Relaxed structures: In4Al3Sb7

In In4Al3Sb7, one In atom in 8 (site 2 of 2) was replaced by Cd, Hg or Pb. All runs used one cell of 28 atoms, in which the atoms and the lattice relaxed.

In4Al3Sb7 (Imm2), relaxed in PBEsol (our DFT code):
{"group": "Imm2", "cell": {"a": 4.5, "b": 31.435, "c": 6.354}, "sites": [["Al", "2a", 0, 0, 0.0018], ["Al", "4d", 0, 0.2834, 0.999], ["In", "4d", 0, 0.1453, 0.9997], ["In", "4d", 0, 0.4288, 0.0007], ["Sb", "2b", 0, 0.5, 0.7316], ["Sb", "4d", 0, 0.0695, 0.7628], ["Sb", "4d", 0, 0.2174, 0.7331], ["Sb", "4d", 0, 0.3533, 0.763]]}

In4Al3Sb7 (Imm2), relaxed in LDA (CP2K):
{"group": "Imm2", "cell": {"a": 4.46, "b": 31.159, "c": 6.299}, "sites": [["Al", "2a", 0, 0, 0.0019], ["Al", "4d", 0, 0.2834, 0.999], ["In", "4d", 0, 0.1453, 0.9996], ["In", "4d", 0, 0.4288, 0.0006], ["Sb", "2b", 0, 0.5, 0.7314], ["Sb", "4d", 0, 0.0695, 0.7628], ["Sb", "4d", 0, 0.2174, 0.7332], ["Sb", "4d", 0, 0.3533, 0.7631]]}

Cd substituting for In (site 2 of 2) in In4Al3Sb7 (Imm2), 1 in 8, relaxed in r2SCAN (our DFT code):
28
Lattice="4.4808 -0.0015 -6.3768 4.507 0.0013 6.3952 2.2539 -15.8351 3.1941" pbc="T T T"
Sb 4.476 -2.192 -4.87
Al 6.73 -6.867 -3.157
In 6.732 -2.232 -3.171
Sb 6.71 -13.641 -1.677
Sb 6.739 -4.638 -1.678
Sb 6.734 -8.961 -1.479
Cd 4.489 -13.575 0.026
Al 4.489 -8.975 0.043
Al 8.984 -8.997 0.026
In 4.493 -4.583 0.04
In 8.983 -4.601 0.047
Sb 4.504 -11.198 1.482
Sb 8.994 -11.207 1.521
Sb 4.514 -2.179 1.519
Sb 4.502 -15.82 1.694
Sb 8.992 -15.81 1.718
Sb 4.5 -6.872 1.715
Sb 8.992 -6.899 1.719
Al 2.268 -15.819 3.173
Al 6.72 -15.813 3.183
In 2.276 -11.256 3.195
In 6.717 -11.26 3.204
Al 6.745 -6.881 3.23
In 6.744 -2.25 3.251
Sb 6.796 -13.639 4.708
Sb 6.756 -4.663 4.716
Sb 6.76 -8.969 4.909
In 4.509 -13.572 6.331

Cd substituting for In (site 2 of 2) in In4Al3Sb7 (Imm2), 1 in 8, relaxed in PBEsol (our DFT code):
28
Lattice="4.4598 -0.0011 -6.3419 4.4883 0.0012 6.3619 2.2439 -15.7478 3.178" pbc="T T T"
Sb 4.455 -2.18 -4.841
In 6.701 -2.218 -3.153
Al 6.698 -6.829 -3.14
Sb 6.67 -13.562 -1.656
Sb 6.709 -4.608 -1.666
Sb 6.702 -8.917 -1.471
Cd 4.469 -13.5 0.025
Al 4.468 -8.928 0.042
Al 8.943 -8.949 0.026
In 4.473 -4.555 0.041
In 8.943 -4.573 0.048
Sb 4.484 -11.148 1.474
Sb 8.955 -11.15 1.521
Sb 4.495 -2.167 1.515
Sb 4.481 -15.724 1.677
Sb 8.952 -15.718 1.709
Sb 8.952 -6.859 1.709
Sb 4.48 -6.832 1.705
Al 2.259 -15.729 3.156
Al 6.688 -15.723 3.166
In 2.269 -11.197 3.178
In 6.686 -11.2 3.188
Al 6.715 -6.845 3.212
In 6.715 -2.239 3.236
Sb 6.775 -13.56 4.694
Sb 6.728 -4.635 4.696
Sb 6.73 -8.925 4.883
In 4.49 -13.496 6.294

Cd substituting for In (site 2 of 2) in In4Al3Sb7 (Imm2), 1 in 8, relaxed in LDA (CP2K):
28
Lattice="4.4213 -0.0015 -6.2876 4.4486 0.001 6.3068 2.2252 -15.6117 3.1502" pbc="T T T"
Sb 4.417 -2.158 -4.8
Al 6.641 -6.77 -3.114
In 6.643 -2.202 -3.125
Sb 6.651 -4.572 -1.651
Sb 6.618 -13.447 -1.645
Sb 6.645 -8.839 -1.459
Cd 4.431 -13.383 0.022
Al 4.43 -8.852 0.04
Al 8.866 -8.871 0.025
In 4.433 -4.515 0.041
In 8.866 -4.532 0.048
Sb 8.877 -11.051 1.507
Sb 4.445 -11.05 1.46
Sb 4.455 -2.146 1.501
Sb 4.444 -15.591 1.663
Sb 8.875 -15.584 1.695
Sb 4.442 -6.775 1.689
Sb 8.875 -6.801 1.694
Al 2.241 -15.593 3.127
Al 6.632 -15.588 3.137
In 2.249 -11.099 3.152
In 6.627 -11.103 3.161
Al 6.656 -6.785 3.183
In 6.656 -2.223 3.206
Sb 6.711 -13.445 4.65
Sb 6.668 -4.598 4.654
Sb 6.672 -8.846 4.84
In 4.451 -13.379 6.246

Hg substituting for In (site 2 of 2) in In4Al3Sb7 (Imm2), 1 in 8, relaxed in r2SCAN (our DFT code):
28
Lattice="4.4783 -0.0012 -6.3893 4.4971 0.0008 6.4026 2.2492 -15.8281 3.1988" pbc="T T T"
Sb 4.473 -2.191 -4.881
Al 6.724 -6.864 -3.167
In 6.726 -2.236 -3.181
Sb 6.701 -13.634 -1.679
Sb 6.73 -4.638 -1.685
Sb 6.726 -8.956 -1.487
Hg 4.481 -13.565 0.029
Al 4.484 -8.974 0.033
Al 8.973 -8.989 0.02
In 4.487 -4.586 0.036
In 8.972 -4.599 0.041
Sb 4.495 -11.197 1.482
Sb 8.98 -11.196 1.521
Sb 4.504 -2.182 1.517
Sb 4.495 -15.806 1.693
Sb 8.98 -15.809 1.717
Sb 4.493 -6.875 1.713
Sb 8.979 -6.895 1.715
Al 2.261 -15.813 3.18
Al 6.716 -15.809 3.186
In 6.71 -11.252 3.206
In 2.269 -11.25 3.201
Al 6.735 -6.876 3.229
In 6.734 -2.247 3.25
Sb 6.778 -13.632 4.714
Sb 6.743 -4.659 4.718
Sb 6.745 -8.962 4.911
In 4.5 -13.566 6.358

Hg substituting for In (site 2 of 2) in In4Al3Sb7 (Imm2), 1 in 8, relaxed in PBEsol (our DFT code):
28
Lattice="4.4612 -0.0013 -6.3392 4.4919 0.0009 6.3609 2.2467 -15.7455 3.1777" pbc="T T T"
Sb 4.46 -2.179 -4.84
In 6.705 -2.22 -3.151
Al 6.702 -6.83 -3.138
Sb 6.713 -4.61 -1.663
Sb 6.679 -13.561 -1.649
Sb 6.708 -8.918 -1.47
Hg 4.47 -13.492 0.023
Al 4.47 -8.929 0.038
Al 8.949 -8.947 0.028
In 4.475 -4.559 0.041
In 8.948 -4.573 0.049
Sb 4.488 -11.151 1.476
Sb 8.961 -11.146 1.524
Sb 4.497 -2.169 1.514
Sb 4.487 -15.712 1.674
Sb 8.959 -15.718 1.711
Sb 8.958 -6.858 1.711
Sb 4.484 -6.835 1.706
Al 2.258 -15.725 3.155
Al 6.698 -15.721 3.166
In 2.266 -11.198 3.179
In 6.694 -11.2 3.188
Al 6.719 -6.844 3.212
In 6.718 -2.235 3.234
Sb 6.777 -13.558 4.698
Sb 6.732 -4.633 4.695
Sb 6.734 -8.924 4.882
In 4.496 -13.493 6.302

Hg substituting for In (site 2 of 2) in In4Al3Sb7 (Imm2), 1 in 8, relaxed in LDA (CP2K):
28
Lattice="4.4215 -0.0013 -6.2929 4.446 0.0008 6.3102 2.2239 -15.6087 3.1524" pbc="T T T"
Sb 4.418 -2.158 -4.804
Al 6.641 -6.769 -3.118
In 6.643 -2.205 -3.13
Sb 6.649 -4.572 -1.653
Sb 6.62 -13.444 -1.645
Sb 6.645 -8.837 -1.462
Hg 4.428 -13.376 0.022
Al 8.865 -8.867 0.023
Al 4.429 -8.85 0.034
In 4.432 -4.518 0.039
In 8.864 -4.532 0.046
Sb 4.443 -11.047 1.462
Sb 8.874 -11.045 1.507
Sb 4.452 -2.148 1.5
Sb 4.443 -15.583 1.663
Sb 8.873 -15.585 1.695
Sb 4.44 -6.777 1.689
Sb 8.872 -6.799 1.693
Al 2.236 -15.59 3.13
Al 6.634 -15.587 3.138
In 2.244 -11.097 3.154
In 6.629 -11.1 3.162
Al 6.654 -6.783 3.183
In 6.653 -2.221 3.205
Sb 6.702 -13.442 4.653
Sb 6.665 -4.596 4.655
Sb 6.667 -8.843 4.842
In 4.449 -13.376 6.261

Pb substituting for In (site 2 of 2) in In4Al3Sb7 (Imm2), 1 in 8, relaxed in r2SCAN (our DFT code):
28
Lattice="4.5315 -0.0013 -6.4214 4.528 0.0014 6.4189 2.2637 -15.9095 3.2062" pbc="T T T"
Sb 4.531 -2.234 -4.897
Al 6.796 -6.876 -3.199
Sb 6.908 -13.696 -1.783
Sb 6.791 -4.663 -1.688
Sb 6.794 -8.96 -1.491
Sb 2.267 -0.153 -1.451
Sb 6.795 -0.012 -1.479
Pb 4.53 -13.657 -0.025
In 9.06 -13.647 0.031
Al 9.06 -9.007 0.013
Al 4.529 -8.942 0.003
In 4.527 -4.61 0.004
Al 4.525 -0.031 -0.009
Sb 9.058 -11.231 1.517
Sb 4.531 -11.112 1.539
Sb 4.528 -2.214 1.527
Sb 4.529 -6.885 1.721
Sb 9.058 -6.923 1.717
In 2.267 -11.237 3.21
In 6.794 -11.246 3.211
Al 6.792 -6.906 3.219
In 2.264 -2.27 3.208
In 6.794 -2.345 3.192
Sb 6.68 -13.696 4.64
Sb 6.794 -4.71 4.735
Sb 6.793 -8.978 4.932
In 4.53 -4.636 6.42
Al 4.535 -0.037 6.41

Pb substituting for In (site 2 of 2) in In4Al3Sb7 (Imm2), 1 in 8, relaxed in PBEsol (our DFT code):
28
Lattice="4.5095 -0.0021 -6.3884 4.5158 0.0022 6.3928 2.2577 -15.8238 3.1911" pbc="T T T"
Sb 4.518 -2.225 -4.871
Al 6.769 -6.841 -3.184
In 6.765 -2.263 -3.188
Sb 6.896 -13.618 -1.761
Sb 6.768 -4.641 -1.67
Sb 6.772 -8.916 -1.481
Sb 2.259 -0.134 -1.454
Sb 6.77 -0.018 -1.46
Pb 4.51 -13.585 -0.046
Al 9.025 -8.954 0.018
Al 4.512 -8.903 -0.004
In 4.508 -4.592 0.003
Al 4.506 -0.03 -0.004
In 9.022 -13.57 0.064
Sb 9.026 -11.164 1.527
Sb 4.516 -11.075 1.529
Sb 4.505 -2.209 1.523
Sb 4.514 -6.855 1.713
Sb 9.028 -6.88 1.715
In 2.261 -11.177 3.198
In 6.767 -11.185 3.202
Al 6.769 -6.865 3.202
In 6.768 -2.323 3.172
Sb 6.641 -13.618 4.631
Sb 6.774 -4.675 4.715
Sb 6.769 -8.929 4.91
In 4.519 -4.609 6.392
Al 4.524 -0.033 6.387

Pb substituting for In (site 2 of 2) in In4Al3Sb7 (Imm2), 1 in 8, relaxed in LDA (CP2K):
28
Lattice="4.4677 -0.0025 -6.3271 4.4726 0.0027 6.3306 2.2361 -15.6733 3.1589" pbc="T T T"
Sb 4.477 -2.198 -4.828
In 6.703 -11.085 -3.158
Al 6.705 -6.779 -3.156
In 6.703 -2.243 -3.158
Sb 6.807 -13.493 -1.725
Sb 6.704 -4.6 -1.658
Sb 6.708 -8.835 -1.471
Sb 2.237 -0.105 -1.444
Sb 6.706 -0.017 -1.448
Pb 4.467 -13.451 -0.039
Al 8.94 -8.869 0.013
Al 4.469 -8.834 -0.005
In 4.465 -4.552 0.001
Al 4.466 -0.024 -0.004
In 8.938 -13.44 0.058
Sb 8.941 -11.056 1.507
Sb 4.473 -10.991 1.512
Sb 4.461 -2.186 1.502
Sb 4.471 -6.801 1.692
Sb 8.942 -6.815 1.694
In 6.705 -2.284 3.139
In 6.707 -11.088 3.172
Al 6.705 -6.795 3.169
Sb 6.602 -13.493 4.604
Sb 6.709 -4.621 4.662
Sb 6.705 -8.843 4.857
In 4.477 -4.561 6.327
Al 4.478 -0.025 6.324
